Tetragonal Mg2VAu5B2 from first principles

The starting structure is that of Mg2TiIr5B2 (P4/mbm), with Ti replaced by V, and Ir replaced by Au.

VASP relaxed the atoms and the lattice in PBE, with PBE PAW potentials (B, Mg, V_pv, Au), a 520 eV cutoff, Gaussian smearing of 0.1 eV and 3×3×8 k-points along the computed cell's own vectors. The spins are collinear and spin–orbit coupling is left out, so no moment has an orbital part. An atom's moment is the part within a sphere round it, so the atoms' moments needn't add up to the cell's. In a test, such moments on V to Ni lay typically 0.2 to 0.4 μB from measured ordered moments. In a test, a search of spin orders like the one below ended with antiparallel spins for three in four known antiferromagnets, and with parallel ones for seven in eight ferromagnets.

Computing times, on virtual CPUs of a shared Intel Xeon server
Method | k-points | Work | Runs | Total CPU time
PBE (VASP) | 3×3×8 | 1 cell of 20 atoms, relaxed | 6 | 1.9 h
A total includes any relaxation, mostly from another method's geometry, and further runs for band edges, spin states, other properties or references, whose cells and meshes can differ.

A machine-learned potential finds that the relaxed structure, once disturbed, distorts and gains about 110 meV per atom or more. The PBE formation energy is against the pure elements, each relaxed by the same method, and has no fitted corrections. In a test on known compounds, such values lay typically 0.05 eV per atom from measured enthalpies, and over 0.18 in one case of ten.

The crystal is tetragonal (P4/mbm). Its 20-atom cell in extended XYZ format, in Å:
20
Lattice="9.7528 0 0 0 9.7528 0 0 0 3.2818" pbc="T T T"
B 6.051 1.175 0
B 3.702 8.578 0
B 1.175 3.702 0
B 8.578 6.051 0
Mg 7.956 3.079 0
Mg 1.797 6.674 0
Mg 3.079 1.797 0
Mg 6.674 7.956 0
V 4.876 4.876 0
V 0 0 0
Au 4.876 0 1.641
Au 0 4.876 1.641
Au 6.962 5.509 1.641
Au 2.79 4.243 1.641
Au 2.086 9.12 1.641
Au 7.667 0.633 1.641
Au 4.243 6.962 1.641
Au 5.509 2.79 1.641
Au 0.633 2.086 1.641
Au 9.12 7.667 1.641

Spin moments in μB, in the same order of atoms:
PBE: 0.00 0.00 0.00 0.00 0.00 0.00 0.00 0.00 1.76 −1.76 0.00 0.00 0.01 0.01 −0.01 −0.01 0.01 0.01 −0.01 −0.01

Property | Method and value
Net spin moment of the 20-atom cell | PBE gives 0.00 μB
Formation energy | PBE gives 0.099 eV/atom
Volume | PBE gives 15.61 Å³ per atom

In PBE the state given has antiparallel spins that cancel, and no gap or one of under 0.1 eV. Its spins started with sizes of 2.5 μB on V. The crystal was first relaxed from a start with parallel spins, and one other pattern of signs was then tried at that geometry. That lay 12 meV per atom of V below the first state, so it was relaxed in its turn and is the one given. The first had parallel spins, with a net moment of 3.85 μB for this cell. An order that wasn't tried may lie lower. The relaxation kept the symmetry of the atoms and their starting spins. Any distortions of under 0.02 Å were then averaged out.

As the formation energy is positive, the crystal is unstable against its elements in this method.